Relaxed structures: Rh2Bi

One point defect at a time was put into Rh2Bi: Bi vacancy; Rh vacancy; Rh interstitial. The perfect cell has 24 atoms. Its lattice was held, and the atoms relaxed.

A neutral Bi vacancy in Rh2Bi (Fm-3m), 24-atom cell, relaxed in r2SCAN (VASP):
{"group": "F-43m", "cell": {"a": 12.329}, "sites": [["Bi", "4a", 0, 0, 0], ["Bi", "24g", 0.0063, 0.25, 0.75], ["Rh", "16e", 0.0769, 0.0769, 0.5769], ["Rh", "16e", 0.1226, 0.1226, 0.8774], ["Rh", "16e", 0.1277, 0.1277, 0.1277], ["Rh", "16e", 0.1279, 0.1279, 0.3721]]}

A neutral Bi vacancy in Rh2Bi (Fm-3m), 24-atom cell, relaxed in PBEsol (VASP):
{"group": "F-43m", "cell": {"a": 12.245}, "sites": [["Bi", "4a", 0, 0, 0], ["Bi", "24g", 0.0072, 0.25, 0.75], ["Rh", "16e", 0.0773, 0.0773, 0.5773], ["Rh", "16e", 0.1223, 0.3777, 0.6223], ["Rh", "16e", 0.1279, 0.1279, 0.1279], ["Rh", "16e", 0.128, 0.128, 0.372]]}

A neutral Rh vacancy in Rh2Bi (Fm-3m), 24-atom cell, relaxed in r2SCAN (VASP):
{"group": "F-43m", "cell": {"a": 12.329}, "sites": [["Bi", "16e", 0.1243, 0.1243, 0.1243], ["Bi", "16e", 0.1287, 0.1287, 0.6287], ["Rh", "4a", 0, 0, 0], ["Rh", "4b", 0, 0, 0.5], ["Rh", "4c", 0.25, 0.25, 0.25], ["Rh", "24f", 0, 0, 0.2527], ["Rh", "24g", 0.0026, 0.25, 0.25]]}

A neutral Rh vacancy in Rh2Bi (Fm-3m), 24-atom cell, relaxed in PBEsol (VASP):
{"group": "F-43m", "cell": {"a": 12.245}, "sites": [["Bi", "16e", 0.1241, 0.1241, 0.1241], ["Bi", "16e", 0.1293, 0.1293, 0.6293], ["Rh", "4a", 0, 0, 0], ["Rh", "4b", 0, 0, 0.5], ["Rh", "4c", 0.25, 0.25, 0.25], ["Rh", "24f", 0, 0, 0.2531], ["Rh", "24g", 0.0033, 0.25, 0.25]]}

A neutral Rh interstitial in Rh2Bi (Fm-3m), 24-atom cell, relaxed in r2SCAN (VASP):
{"group": "Fm-3m", "cell": {"a": 12.329}, "sites": [["Bi", "8c", 0.25, 0.25, 0.25], ["Bi", "24e", 0, 0, 0.2468], ["Rh", "4b", 0, 0, 0.5], ["Rh", "32f", 0.1248, 0.1248, 0.3752], ["Rh", "32f", 0.1259, 0.1259, 0.1259]]}

A neutral Rh interstitial in Rh2Bi (Fm-3m), 24-atom cell, relaxed in PBEsol (VASP):
{"group": "Fm-3m", "cell": {"a": 12.245}, "sites": [["Bi", "8c", 0.25, 0.25, 0.25], ["Bi", "24e", 0, 0, 0.2468], ["Rh", "4b", 0, 0, 0.5], ["Rh", "32f", 0.1248, 0.1248, 0.3752], ["Rh", "32f", 0.1259, 0.1259, 0.1259]]}
